Relaxed structures: In2AlAs2Sb

One point defect at a time was put into In2AlAs2Sb: As vacancy (site 3 of 4); In vacancy (site 2 of 4). The perfect cell has 24 atoms. Its lattice was held, and the atoms relaxed.

In2AlAs2Sb (P1), relaxed in r2SCAN (VASP):
24
Lattice="-2.4971 4.3354 7.0768 2.4971 4.3354 -7.0768 -11.1922 2.1677 0.016" pbc="T T T"
In -8.642 6.503 -4.566
In -4.961 4.336 -4.357
In -1.314 6.503 -4.35
As -6.222 6.503 -3.557
Sb -9.897 4.335 -3.393
As -2.501 4.336 -3.416
Sb -9.897 8.671 -3.393
Al -2.339 4.335 -0.95
In -6.37 2.168 -0.918
In -6.37 6.504 -0.918
Al -9.943 4.335 -0.745
Al -9.943 8.67 -0.745
As 0.05 4.335 -0.156
Sb -3.647 2.168 -0.079
Sb -3.647 6.503 -0.079
As -7.6 4.336 0.052
As -7.6 8.671 0.052
In -11.14 6.503 2.511
In -7.458 4.336 2.72
In -3.811 6.503 2.727
As -8.719 6.503 3.52
As -4.998 4.336 3.661
Al -4.836 4.335 6.127
As -2.447 4.335 6.921

In2AlAs2Sb (P1), relaxed in PBEsol (VASP):
24
Lattice="-2.4875 4.3256 7.0562 2.4875 4.3256 -7.0562 -11.1614 2.1628 0.0115" pbc="T T T"
In -8.615 6.488 -4.564
In -4.949 4.326 -4.343
In -1.311 6.489 -4.345
As -6.209 6.488 -3.546
Sb -9.872 4.325 -3.387
As -2.493 4.326 -3.414
Sb -9.872 8.651 -3.387
In -6.36 2.164 -0.917
Al -2.336 4.326 -0.948
In -6.36 6.489 -0.917
Al -9.911 4.325 -0.738
Al -9.911 8.65 -0.738
As 0.049 4.324 -0.158
Sb -3.646 2.163 -0.084
Sb -3.646 6.489 -0.084
As -7.569 4.326 0.057
As -7.569 8.652 0.057
In -11.103 6.488 2.492
In -7.436 4.326 2.713
In -3.798 6.489 2.711
As -8.696 6.488 3.51
As -4.981 4.326 3.642
Al -4.824 4.326 6.108
As -2.438 4.324 6.898

A neutral As vacancy (site 3 of 4) in In2AlAs2Sb (P1), 24-atom cell, relaxed in r2SCAN (VASP):
23
Lattice="-2.4971 4.3354 7.0768 2.4971 4.3354 -7.0768 -11.1922 2.1677 0.016" pbc="T T T"
In -7.908 6.401 -4.49
In -5.315 4.568 -4.346
In -1.248 6.441 -4.343
As -2.717 4.414 -3.451
Sb -9.847 4.458 -3.491
Sb -9.739 8.451 -3.503
In -6.359 2.201 -0.998
Al -2.358 4.327 -0.993
Al -9.964 8.663 -0.863
Al -9.967 4.337 -0.836
In -6.382 6.53 -0.538
As 0.026 4.339 -0.186
Sb -3.652 2.169 -0.087
Sb -3.611 6.522 -0.065
As -7.651 8.753 0.03
As -7.644 4.305 0.073
In -11.235 6.476 2.516
In -7.642 4.142 2.828
In -3.908 6.573 2.77
As -8.761 6.512 3.45
As -5.001 4.289 3.665
Al -4.775 4.364 6.143
As -13.561 6.494 6.959

A neutral As vacancy (site 3 of 4) in In2AlAs2Sb (P1), 24-atom cell, relaxed in PBEsol (VASP):
23
Lattice="-2.4875 4.3256 7.0562 2.4875 4.3256 -7.0562 -11.1614 2.1628 0.0115" pbc="T T T"
As -8.572 6.489 -7.004
In -5.167 4.433 -4.382
In -1.235 6.427 -4.355
In -7.739 6.428 -4.241
Sb -9.82 4.502 -3.467
As -2.649 4.382 -3.434
Sb -9.732 8.434 -3.432
In -6.4 2.187 -0.966
Al -2.369 4.329 -0.957
In -6.451 6.509 -1.016
Al -9.98 4.297 -0.797
Al -9.982 8.685 -0.789
As 0.009 4.329 -0.151
Sb -3.677 2.158 -0.104
Sb -3.711 6.505 -0.14
As -7.622 4.336 0.028
As -7.635 8.682 0.004
In -11.241 6.476 2.528
In -7.517 4.218 2.736
In -3.891 6.544 2.691
As -8.76 6.48 3.456
As -4.932 4.279 3.678
Al -4.759 4.333 6.184

A neutral In vacancy (site 2 of 4) in In2AlAs2Sb (P1), 24-atom cell, relaxed in r2SCAN (VASP):
23
Lattice="-2.4971 4.3354 7.0768 2.4971 4.3354 -7.0768 -11.1922 2.1677 0.016" pbc="T T T"
In -5.138 4.456 -4.306
In -1.171 6.421 -4.343
As -6.576 6.58 -3.555
Sb -9.652 8.13 -3.459
As -2.577 4.38 -3.406
Sb -9.804 4.715 -3.414
In -6.382 2.18 -0.86
Al -2.351 4.346 -0.933
In -6.352 6.535 -0.919
Al -9.92 8.616 -0.782
Al -9.936 4.375 -0.728
Sb -3.615 2.139 -0.092
As 0.016 4.336 -0.07
Sb -3.619 6.543 -0.067
As -7.593 4.371 0.081
As -7.606 8.678 0.1
In -11.205 6.481 2.638
In -7.52 4.263 2.756
In -3.798 6.564 2.763
As -4.94 4.288 3.569
As -8.727 6.505 3.571
Al -4.77 4.333 6.041
As -2.369 4.325 6.655

A neutral In vacancy (site 2 of 4) in In2AlAs2Sb (P1), 24-atom cell, relaxed in PBEsol (VASP):
23
Lattice="-2.4875 4.3256 7.0562 2.4875 4.3256 -7.0562 -11.1614 2.1628 0.0115" pbc="T T T"
In -5.145 4.458 -4.3
In -1.132 6.407 -4.335
As -6.636 6.57 -3.55
Sb -9.556 8.051 -3.493
As -2.571 4.384 -3.409
Sb -9.734 4.736 -3.439
In -6.371 2.182 -0.854
Al -2.348 4.343 -0.932
In -6.346 6.52 -0.915
Al -9.923 4.351 -0.753
Al -9.903 8.606 -0.817
Sb -3.612 2.138 -0.097
As 0.021 4.326 -0.084
Sb -3.627 6.531 -0.064
As -7.58 4.363 0.086
As -7.591 8.662 0.094
In -11.18 6.463 2.616
In -7.497 4.241 2.756
In -3.77 6.558 2.763
As -4.906 4.274 3.561
As -8.704 6.485 3.559
Al -4.749 4.322 6.041
As -13.535 6.472 6.762
